Tetragonal Sc6Ag2Ga3Sn from first principles

This crystal was modelled from Sc3PdGa2 (P4/mmm) by replacing 25% of the Ga by Sn in an ordered pattern, then replacing Pd by Ag.

Method
We optimised the atoms and lattice with plane-wave r2SCAN in our DFT code, keeping the symmetry. For comparison we relaxed it with the hybrid HSE06 (our DFT code) and PBEsol (our DFT code).

Computing times, on virtual CPUs of a shared AMD EPYC server
Method | k-points | One run
r2SCAN (our DFT code) | 7×7×7 | 2.2 min on 1 CPU
r2SCAN (GPAW) | 7×7×7 | not given
PBEsol (our DFT code) | 7×7×7 | 82 s on 1 CPU
r2SCAN-L (VASP) | 7×7×7 | not given
r2SCAN (our DFT code, second run) | 7×7×7 | 75 s on 1 CPU
HSE06 (our DFT code) | 7×7×7 | 2.9 min on 16 CPUs
One run is the wall time to compute the 12-atom cell from scratch, at fixed geometry with those k-points, plus any analysis of its bands, orbitals and charges, which differs between methods.

HSE06 tends to make a metal's bands too wide and its moments too large, so a GGA is often nearer to measurement. The density of states is a broadened average over interpolated bands, and can be 20% or more from the value at the Fermi level itself.

Structure
{"space_group": "I4mm (No. 107)", "abc_angstrom": [4.694, 4.694, 21.543], "angles": [90, 90, 90], "sites": [["Sc", "4b", 0, 0.5, 0.4946], ["Sc", "4b", 0, 0.5, 0.1698], ["Sc", "4b", 0, 0.5, 0.335], ["Sn", "2a", 0, 0, 0.0831], ["Ga", "2a", 0, 0, 0.5841], ["Ga", "2a", 0, 0, 0.4128], ["Ga", "2a", 0, 0, 0.9122], ["Ag", "2a", 0, 0, 0.2552], ["Ag", "2a", 0, 0, 0.7537]]}

Properties
Property | Method and value
Formation energy (eV/atom) | r2SCAN gives −0.516, HSE06 gives −0.506, PBEsol gives −0.525
Volume per atom (Å³) | r2SCAN gives 19.78, HSE06 gives 19.94, PBEsol gives 19.19
Density of states within 0.4 eV of E_F (states/eV per atom) | r2SCAN gives 0.70, HSE06 gives 0.51, PBEsol gives 0.77

It has no band gap in r2SCAN, and the states at the Fermi level are mainly Sc d. It has none in HSE06 either.

Stability
At 0 K, the machine-learned potential MACE-MPA-0 finds it unstable, with imaginary vibration in a supercell of 48 atoms (down to 33i cm⁻¹).